Relaxed structures: Ge2SSe

Sheets with different numbers of (001) layers were taken from layered Ge2SSe, stacked as in the bulk. Indices refer to the conventional cell of the ordered crystal (Pmc21). Each sheet stands free in vacuum, and its atoms and in-plane lattice relaxed.

A sheet of Ge2SSe (Pmc21), 4 layers, relaxed in LDA (GPAW):
16
Lattice="3.7521 0 0 0 4.1074 0 0 0 31.8922" pbc="T T F"
Ge 0 0.58 6.853
S 1.876 3.084 7.069
Se 0 1.017 9.324
Ge 1.876 2.763 9.452
Ge 0 3.575 12.003
S 1.876 1.03 12.315
Se 0 3.082 14.505
Ge 1.876 1.358 14.714
Ge 0 0.501 17.208
S 1.876 3.043 17.515
Se 0 0.99 19.712
Ge 1.876 2.712 19.912
Ge 0 3.571 22.481
S 1.876 1.068 22.656
Ge 1.876 1.359 25.009
Se 0 3.125 24.992
